Relaxed structures: YNi

Biaxial strain was applied to YNi in the (001) plane. Positive strain is tensile. The atoms and the rest of the lattice relaxed, so that the only stress is the imposed one.

YNi (Pnma), -1.6% biaxial strain in the (001) plane, relaxed in PBEsol (VASP):
{"group": "Pnma", "cell": {"a": 6.921, "b": 4.009, "c": 5.503}, "sites": [["Ni", "4c", 0.0365, 0.25, 0.1239], ["Y", "4c", 0.1798, 0.25, 0.6336]]}

YNi (Pnma), -0.8% biaxial strain in the (001) plane, relaxed in PBEsol (VASP):
{"group": "Pnma", "cell": {"a": 6.978, "b": 4.041, "c": 5.445}, "sites": [["Ni", "4c", 0.0363, 0.25, 0.1234], ["Y", "4c", 0.18, 0.25, 0.6329]]}

YNi (Pnma), +0.8% biaxial strain in the (001) plane, relaxed in PBEsol (VASP):
{"group": "Pnma", "cell": {"a": 7.09, "b": 4.107, "c": 5.34}, "sites": [["Ni", "4c", 0.0358, 0.25, 0.1222], ["Y", "4c", 0.1802, 0.25, 0.6315]]}

YNi (Pnma), +1.6% biaxial strain in the (001) plane, relaxed in PBEsol (VASP):
{"group": "Pnma", "cell": {"a": 7.146, "b": 4.139, "c": 5.291}, "sites": [["Ni", "4c", 0.0354, 0.25, 0.1213], ["Y", "4c", 0.1803, 0.25, 0.6305]]}

YNi (Pnma), +1.6% biaxial strain in the (001) plane, other dimensions held, relaxed in PBEsol (VASP):
{"group": "Pnma", "cell": {"a": 7.146, "b": 4.139, "c": 5.391}, "sites": [["Ni", "4c", 0.0352, 0.25, 0.1204], ["Y", "4c", 0.1806, 0.25, 0.6321]]}
